Relaxed structures: Co3Ni4Al7

One point defect at a time was put into Co3Ni4Al7: Al vacancy (site 1 of 7); Co-on-Ni antisite (site 1 of 4). The perfect cell has 28 atoms. Its lattice was held, and the atoms relaxed.

A neutral Al vacancy (site 1 of 7) in Co3Ni4Al7 (Pm), 28-atom cell, relaxed in r2SCAN:
27
Lattice="0 -5.6495 0 6.3785 0 -0.0135 -1.2945 2.8248 8.97" pbc="T T T"
Ni 0.021 -5.631 0.04
Ni 0.021 -2.844 0.04
Al 4.476 -4.237 0.658
Al 4.45 -1.412 0.657
Ni 2.515 -2.844 1.289
Ni 2.515 0.019 1.289
Al 0.628 -1.412 1.961
Co 5.118 -2.835 2.532
Co 5.118 0.01 2.532
Al 3.181 -4.237 3.177
Al 3.214 -1.412 3.175
Co 1.301 -2.83 3.837
Co 1.301 0.005 3.837
Al -0.598 -4.237 4.421
Al -0.614 -1.412 4.449
Ni 3.831 -2.83 5.104
Ni 3.831 0.005 5.104
Al 1.87 -1.412 5.732
Al 1.873 1.412 5.75
Co -0.052 -2.827 6.399
Co -0.052 0.002 6.399
Al 4.444 -1.412 7.047
Al 4.451 1.412 7.068
Ni 2.514 -2.826 7.683
Ni 2.514 0.001 7.683
Al 0.608 -1.412 8.317
Al 0.606 1.412 8.321

A neutral Al vacancy (site 1 of 7) in Co3Ni4Al7 (Pm), 28-atom cell, relaxed in PBEsol:
27
Lattice="0 -5.6422 0 6.3808 0 -0.0144 -1.2963 2.8211 8.972" pbc="T T T"
Ni 0.021 -5.619 0.051
Ni 0.021 -2.844 0.051
Al 4.477 -4.232 0.659
Al 4.447 -1.411 0.661
Ni 2.506 -2.845 1.284
Ni 2.506 0.024 1.284
Al 0.628 -1.411 1.963
Co 5.122 -2.834 2.532
Co 5.122 0.013 2.532
Al 3.182 -4.232 3.175
Al 3.217 -1.411 3.173
Co 1.305 -2.83 3.829
Co 1.305 0.009 3.829
Al -0.596 -4.232 4.424
Al -0.613 -1.411 4.452
Ni 3.83 -2.828 5.108
Ni 3.83 0.007 5.108
Al 1.865 -1.411 5.728
Al 1.869 1.411 5.75
Co -0.054 -2.824 6.4
Co -0.054 0.002 6.4
Al 4.448 -1.411 7.048
Al 4.457 1.411 7.074
Ni 2.52 -2.822 7.683
Ni 2.52 0.001 7.683
Al 0.606 -1.411 8.313
Al 0.603 1.411 8.318

A neutral Al vacancy (site 1 of 7) in Co3Ni4Al7 (Pm), 28-atom cell, relaxed in r2SCAN+rVV10:
27
Lattice="0 -5.639 0 6.3654 0 -0.0124 -1.2905 2.8195 8.9489" pbc="T T T"
Ni 0.021 -5.618 0.043
Ni 0.021 -2.841 0.043
Al 4.465 -4.229 0.656
Al 4.439 -1.41 0.656
Ni 2.507 -2.841 1.288
Ni 2.507 0.022 1.288
Al 0.628 -1.41 1.955
Co 5.11 -2.831 2.525
Co 5.11 0.011 2.525
Al 3.176 -4.229 3.17
Al 3.209 -1.41 3.167
Co 1.298 -2.826 3.826
Co 1.298 0.006 3.826
Al -0.596 -4.229 4.411
Al -0.612 -1.41 4.439
Ni 3.824 -2.825 5.092
Ni 3.824 0.005 5.092
Al 1.867 -1.41 5.718
Al 1.87 1.41 5.737
Co -0.051 -2.822 6.384
Co -0.051 0.002 6.384
Al 4.435 -1.41 7.032
Al 4.443 1.41 7.054
Ni 2.51 -2.821 7.665
Ni 2.51 0.001 7.665
Al 0.608 -1.41 8.298
Al 0.605 1.41 8.302

A neutral Co-on-Ni antisite (site 1 of 4) in Co3Ni4Al7 (Pm), 28-atom cell, spin-polarized, relaxed in r2SCAN (doubtful: the cells may be in different spin or electronic states, so their differences needn't come from the stated change):
28
Lattice="0 -5.6495 0 6.3785 0 -0.0135 -1.2945 2.8248 8.97" pbc="T T T"
Ni 0.002 -2.825 0.012
Co 0 0 0.011
Al 4.47 -4.247 0.652
Al 4.47 -1.403 0.652
Ni 2.534 -2.825 1.262
Ni 2.526 0 1.268
Al 0.603 -4.245 1.954
Al 0.603 -1.404 1.954
Co 5.071 -2.825 2.554
Co 5.065 0 2.566
Al 3.18 -4.239 3.196
Al 3.18 -1.411 3.196
Co 1.298 -2.825 3.826
Co 1.299 0 3.839
Al -0.612 -4.237 4.472
Al -0.612 -1.412 4.472
Ni 3.823 -2.825 5.115
Ni 3.825 0 5.128
Al 1.877 -1.414 5.744
Al 1.877 1.414 5.744
Co -0.012 -2.825 6.395
Co -0.02 0 6.408
Al 4.478 -1.421 7.037
Al 4.478 1.421 7.037
Ni 2.552 -2.825 7.675
Ni 2.54 0 7.68
Al 0.609 -1.423 8.3
Al 0.609 1.423 8.3

A neutral Co-on-Ni antisite (site 1 of 4) in Co3Ni4Al7 (Pm), 28-atom cell, spin-polarized, relaxed in PBEsol:
28
Lattice="0 -5.6422 0 6.3808 0 -0.0144 -1.2963 2.8211 8.972" pbc="T T T"
Ni 0.009 -2.821 0.005
Co 0.011 0 0.004
Al 4.48 -4.236 0.639
Al 4.48 -1.406 0.639
Ni 2.562 -2.821 1.287
Ni 2.541 0 1.283
Al 0.626 -4.235 1.94
Al 0.626 -1.407 1.94
Co 5.102 0 2.541
Co 5.102 -2.821 2.553
Al 3.19 -4.232 3.193
Al 3.19 -1.411 3.193
Co 1.28 -2.821 3.847
Co 1.286 0 3.848
Al -0.629 -4.232 4.474
Al -0.629 -1.41 4.474
Ni 3.811 -2.821 5.106
Ni 3.817 0 5.107
Al 1.873 -1.409 5.759
Al 1.873 1.409 5.759
Co -0.034 -2.821 6.407
Co -0.037 0 6.396
Al 4.458 -1.414 7.042
Al 4.458 1.414 7.042
Ni 2.542 -2.821 7.681
Ni 2.517 0 7.68
Al 0.608 -1.415 8.313
Al 0.608 1.415 8.313

A neutral Co-on-Ni antisite (site 1 of 4) in Co3Ni4Al7 (Pm), 28-atom cell, spin-polarized, relaxed in r2SCAN+rVV10 (doubtful: the cells may be in different spin or electronic states, so their differences needn't come from the stated change):
28
Lattice="0 -5.639 0 6.3654 0 -0.0124 -1.2905 2.8195 8.9489" pbc="T T T"
Ni 0.002 -2.819 0.012
Co 0 0 0.011
Al 4.461 -4.239 0.651
Al 4.461 -1.4 0.651
Ni 2.529 -2.819 1.26
Ni 2.521 0 1.266
Al 0.602 -4.237 1.949
Al 0.602 -1.402 1.949
Co 5.062 -2.819 2.549
Co 5.055 0 2.561
Al 3.175 -4.231 3.189
Al 3.175 -1.408 3.189
Co 1.296 -2.819 3.817
Co 1.297 0 3.83
Al -0.61 -4.229 4.462
Al -0.61 -1.41 4.462
Ni 3.816 -2.819 5.103
Ni 3.818 0 5.116
Al 1.874 -1.411 5.731
Al 1.874 1.411 5.731
Co -0.011 -2.819 6.38
Co -0.019 0 6.392
Al 4.469 -1.419 7.021
Al 4.469 1.419 7.021
Ni 2.547 -2.819 7.658
Ni 2.536 0 7.663
Al 0.609 -1.421 8.281
Al 0.609 1.421 8.281
